Crystal record: CdNi2 (Pnma)

This crystal was modelled from MgPd2 (Pnma) by replacing Pd by Ni, then replacing Mg by Cd.

The DFT code relaxed the cell in r2SCAN, with the DFT code's soft PAW datasets, plane waves to 500 eV, Gaussian smearing of 0.1 eV. A copy was also relaxed with PBEsol and the machine-learned potential MACE-MPA-0.

Computing times, on virtual CPUs of a shared AMD EPYC server
Method | k-points | One run
r2SCAN | 6×8×4 | 1.9 min on 2 CPUs
PBEsol | 6×8×4 | 2.1 min on 1 CPU
r2SCAN+rVV10 | 6×8×4 | 66 s on 2 CPUs
HSE06 | 6×8×4 | 2.2 min on 16 CPUs
HSE12s | 6×8×4 | 3.8 min on 16 CPUs
MACE-MPA-0 | n/a | under 1 s on 1 CPU
PBEsol+DMFT (w2dynamics) | 10×6×4 | not given
One run is the wall time to compute the 12-atom cell from scratch, at fixed geometry with those k-points, plus any analysis of its bands, orbitals and charges, which differs between methods. DMFT's k-points and times are for primitive cells, which can have fewer atoms, and one run covers its bands and all the iterations of its loop.

r2SCAN tends to overstate a metal's moments. The density of states is a broadened average over interpolated bands, and can be 20% or more from the value at the Fermi level itself. The spins were started parallel, and another order may lie lower.

The crystal is orthorhombic (Pnma). Its primitive cell in extended XYZ format, in Å:
12
Lattice="5.3 0 0 0 3.8175 0 0 0 7.8484" pbc="T T T"
Cd 3.376 0.954 4.646
Cd 1.924 2.863 3.203
Cd 4.574 2.863 0.722
Cd 0.726 0.954 7.127
Ni 3.206 0.954 1.891
Ni 2.094 2.863 5.957
Ni 4.744 2.863 5.815
Ni 0.556 0.954 2.033
Ni 3.296 0.954 7.238
Ni 2.004 2.863 0.611
Ni 4.654 2.863 3.314
Ni 0.646 0.954 4.535

At 0 K, PBEsol finds no imaginary vibration at the zone centre. In r2SCAN it is unstable against its elements.

Property | r2SCAN | PBEsol | MACE-MPA-0
Formation energy (eV/atom) | 0.156 | 0.104 | 0.130
Spin moment per atom (μB) | 0.14 | 0.06 | n/a
Volume per atom (Å³) | 13.23 | 13.01 | 13.83
Bulk modulus (GPa) | 147 | 158 | 120
Density of states within 0.4 eV of E_F (states/eV per atom) | 0.95 | 1.31 | n/a
Shear modulus (GPa) | 54 | 57 | 47

It has no band gap in r2SCAN, and the states at the Fermi level are mainly Ni d. Dynamical mean-field theory (PBEsol+DMFT in w2dynamics; U = 8.5 eV and J = 0.93 eV on Ni d) describes the paramagnet at 600 K. Such results depend on U and J. The paramagnet is a Fermi liquid. It has a mass enhancement of 2.0 and no large unscreened d moment.